Relaxed structures: WMoAl10

In WMoAl10, every Mo atom was replaced by Ni, Nb or Ta. Each began in the structure of WMoAl10, and the atoms and the lattice relaxed within its symmetry.

WNbAl10 (P312), relaxed in PBEsol (Quantum ESPRESSO):
{"group": "P312", "cell": {"a": 4.913, "c": 8.92}, "sites": [["Al", "1a", 0, 0, 0], ["Al", "1b", 0, 0, 0.5], ["Al", "1d", "1/3", "2/3", 0.5], ["Al", "1e", "2/3", "1/3", 0], ["Al", "6l", 0.3382, 0.0052, 0.2515], ["Nb", "1c", "1/3", "2/3", 0], ["W", "1f", "2/3", "1/3", 0.5]]}

WTaAl10 (P312), relaxed in PBEsol (Quantum ESPRESSO):
{"group": "P312", "cell": {"a": 4.911, "c": 8.913}, "sites": [["Al", "1a", 0, 0, 0], ["Al", "1b", 0, 0, 0.5], ["Al", "1d", "1/3", "2/3", 0.5], ["Al", "1e", "2/3", "1/3", 0], ["Al", "6l", 0.3385, 0.0047, 0.2515], ["Ta", "1c", "1/3", "2/3", 0], ["W", "1f", "2/3", "1/3", 0.5]]}
